Relaxed structures: Si

A uniaxial stress strained pure Si along [110]. Positive strain is tensile. The atoms and the rest of the lattice relaxed, so that the only stress is the imposed one.

Si (I41/amd), +1.5% uniaxial strain along [110], relaxed in PBEsol (VASP):
{"group": "Fddd", "origin": 2, "cell": {"a": 2.625, "b": 6.741, "c": 6.842}, "sites": [["Si", "8b", 0.125, 0.125, 0.625]]}

Si (I41/amd), +3% uniaxial strain along [110], relaxed in PBEsol (VASP):
{"group": "Fddd", "origin": 2, "cell": {"a": 2.604, "b": 6.726, "c": 6.943}, "sites": [["Si", "8b", 0.125, 0.125, 0.625]]}

Si (I41/amd), +4.5% uniaxial strain along [110], relaxed in PBEsol (VASP):
{"group": "Fddd", "origin": 2, "cell": {"a": 2.583, "b": 6.719, "c": 7.044}, "sites": [["Si", "8b", 0.125, 0.125, 0.625]]}

Si (I41/amd), +4.5% uniaxial strain along [110], other dimensions held, relaxed in PBEsol (VASP):
{"group": "Fddd", "origin": 2, "cell": {"a": 2.648, "b": 6.741, "c": 7.044}, "sites": [["Si", "8b", 0.125, 0.125, 0.625]]}
